Relaxed structures: Y2Cu2O5

Films of Y2Cu2O5 with (010) faces were cut to different thicknesses. Each has the bulk's composition, and bare surfaces. Indices refer to the conventional cell of the ordered crystal (C2/m). The in-plane lattice was held at the bulk's, and all atoms relaxed.

Y2Cu2O5 (C2/m), relaxed in r2SCAN+rVV10+SOC:
{"group": "C2/m", "cell": {"a": 12.285, "b": 3.892, "c": 4.848, "beta": 111.44}, "sites": [["Cu", "4i", 0.1032, 0, 0.3973], ["O", "2a", 0, 0, 0], ["O", "4i", 0.0914, 0.5, 0.3766], ["O", "4i", 0.1908, 0, 0.8038], ["Y", "4i", 0.1185, 0.5, 0.9013]]}

The (010) surface of Y2Cu2O5 (C2/m), 3.9 Å film, relaxed in r2SCAN:
18
Lattice="11.4955 0.0244 0 -0.1298 4.8631 0 0 0 14.9417" pbc="T T F"
O 10.51 1.378 6.411
O 0.855 3.51 6.411
O 3.469 0.435 6.494
O 7.897 4.453 6.494
Cu 6.899 1.033 6.611
Cu 4.467 3.855 6.611
Y 1.328 1.077 6.691
O 5.683 2.444 6.672
Y 10.038 3.81 6.691
O 0 0 8.27
Y 4.355 1.366 8.251
Cu 10.28 1.435 8.331
Cu 1.086 3.452 8.331
Y 7.011 3.521 8.251
O 2.214 2.009 8.448
O 9.152 2.878 8.448
O 6.668 1.09 8.531
O 4.698 3.797 8.531

The (010) surface of Y2Cu2O5 (C2/m), 3.9 Å film, relaxed in PBEsol:
18
Lattice="11.4678 0 0 -0.1397 4.8236 0 0 0 14.9417" pbc="T T F"
O 10.487 1.339 6.409
O 0.842 3.485 6.409
O 3.457 0.428 6.49
O 7.871 4.395 6.49
Cu 6.869 0.992 6.619
Cu 4.459 3.831 6.619
Y 1.322 1.063 6.699
O 5.664 2.412 6.683
Y 10.006 3.761 6.699
Y 4.342 1.349 8.243
Y 6.986 3.475 8.243
O 0 0 8.259
Cu 10.263 1.42 8.323
Cu 1.065 3.404 8.323
O 6.645 1.073 8.532
O 2.207 1.983 8.452
O 9.121 2.84 8.452
O 4.683 3.751 8.532

The (010) surface of Y2Cu2O5 (C2/m), 3.9 Å film, relaxed in r2SCAN+rVV10+SOC:
18
Lattice="11.4405 -0.0138 0 -0.1453 4.8456 0 0 0 14.9417" pbc="T T F"
O 10.45 1.335 6.394
O 0.845 3.497 6.394
O 3.456 0.419 6.501
O 7.839 4.413 6.501
Cu 6.861 1.01 6.626
Cu 4.434 3.822 6.626
Y 1.322 1.077 6.672
O 5.648 2.416 6.692
Y 9.973 3.755 6.672
O 0 0 8.25
Y 4.325 1.339 8.27
Cu 10.227 1.392 8.316
Cu 1.068 3.439 8.316
Y 6.97 3.493 8.27
O 2.192 1.997 8.441
O 9.103 2.835 8.441
O 6.638 1.067 8.548
O 4.657 3.765 8.548

The (010) surface of Y2Cu2O5 (C2/m), 5.8 Å film, relaxed in r2SCAN:
27
Lattice="11.4955 0.0244 0 -0.1298 4.8631 0 0 0 16.8834" pbc="T T F"
O 3.481 0.417 6.453
Cu 6.877 1.015 6.542
O 10.538 1.323 6.482
O 0.828 3.564 6.482
Cu 4.489 3.873 6.542
O 7.885 4.47 6.453
Y 1.363 1.006 6.598
Y 10.002 3.881 6.598
O 5.683 2.444 6.764
O 0 0 8.442
O 6.867 0.954 8.442
Y 4.353 1.38 8.442
Cu 10.328 1.474 8.442
O 2.132 1.85 8.442
O 9.234 3.037 8.442
Cu 1.037 3.414 8.442
Y 7.013 3.508 8.442
O 4.499 3.934 8.442
O 5.683 2.444 10.12
Y 1.363 1.006 10.286
Cu 6.877 1.015 10.341
Cu 4.489 3.873 10.341
Y 10.002 3.881 10.286
O 3.481 0.417 10.431
O 10.538 1.323 10.401
O 0.828 3.564 10.401
O 7.885 4.47 10.431

The (010) surface of Y2Cu2O5 (C2/m), 5.8 Å film, relaxed in PBEsol:
27
Lattice="11.4678 0 0 -0.1397 4.8236 0 0 0 16.8834" pbc="T T F"
O 3.467 0.404 6.46
Cu 6.844 0.982 6.541
O 10.513 1.29 6.492
O 0.815 3.533 6.492
Cu 4.484 3.841 6.541
O 7.861 4.42 6.46
Y 1.358 0.995 6.615
Y 9.97 3.828 6.615
O 5.664 2.412 6.769
O 0 0 8.442
O 6.844 0.943 8.442
Y 4.346 1.355 8.442
Cu 10.309 1.455 8.442
O 2.135 1.826 8.442
O 9.193 2.997 8.442
Cu 1.019 3.368 8.442
Y 6.982 3.469 8.442
O 4.484 3.88 8.442
O 5.664 2.412 10.115
Y 1.358 0.995 10.269
Cu 6.844 0.982 10.342
Cu 4.484 3.841 10.342
Y 9.97 3.828 10.269
O 3.467 0.404 10.424
O 10.513 1.29 10.391
O 0.815 3.533 10.391
O 7.861 4.42 10.424

The (010) surface of Y2Cu2O5 (C2/m), 5.8 Å film, relaxed in r2SCAN+rVV10+SOC:
27
Lattice="11.4405 -0.0138 0 -0.1453 4.8456 0 0 0 16.8834" pbc="T T F"
O 3.462 0.404 6.458
Cu 6.843 0.991 6.543
O 10.478 1.285 6.485
O 0.818 3.547 6.485
Cu 4.452 3.841 6.543
O 7.833 4.428 6.458
Y 1.353 1.015 6.597
Y 9.942 3.816 6.597
O 5.648 2.416 6.758
O 0 0 8.442
O 6.832 0.938 8.442
Y 4.331 1.356 8.442
Cu 10.265 1.425 8.442
O 2.123 1.848 8.442
O 9.172 2.984 8.442
Cu 1.031 3.407 8.442
Y 6.964 3.476 8.442
O 4.464 3.894 8.442
O 5.648 2.416 10.125
Y 1.353 1.015 10.286
Cu 6.843 0.991 10.341
Cu 4.452 3.841 10.341
Y 9.942 3.816 10.286
O 3.462 0.404 10.426
O 10.478 1.285 10.399
O 0.818 3.547 10.399
O 7.833 4.428 10.426

The (010) surface of Y2Cu2O5 (C2/m), 7.8 Å film, relaxed in r2SCAN+rVV10+SOC:
36
Lattice="11.4405 -0.0138 0 -0.1453 4.8456 0 0 0 18.8251" pbc="T T F"
O 10.434 1.351 6.428
O 0.862 3.481 6.428
O 3.425 0.399 6.526
Cu 6.845 0.993 6.529
Cu 4.45 3.839 6.529
O 7.87 4.432 6.526
Y 1.328 1.06 6.588
Y 9.967 3.771 6.588
O 5.648 2.416 6.717
O 0 0 8.3
Y 4.323 1.339 8.318
Y 6.972 3.493 8.318
Cu 10.252 1.41 8.366
O 2.097 1.899 8.433
O 9.198 2.932 8.433
Cu 1.043 3.422 8.366
O 6.743 1.02 8.602
O 4.552 3.811 8.602
O 10.345 1.382 10.223
O 0.951 3.45 10.223
O 3.55 0.516 10.392
O 7.745 4.315 10.392
Cu 6.836 0.992 10.459
Y 1.325 1.077 10.507
O 5.648 2.416 10.525
Cu 4.459 3.84 10.459
Y 9.971 3.755 10.507
O 0 0 12.108
Y 4.32 1.356 12.237
Y 6.976 3.476 12.237
Cu 10.243 1.409 12.296
O 2.223 2.017 12.299
O 9.073 2.815 12.299
Cu 1.052 3.423 12.296
O 6.655 1.051 12.397
O 4.641 3.781 12.397
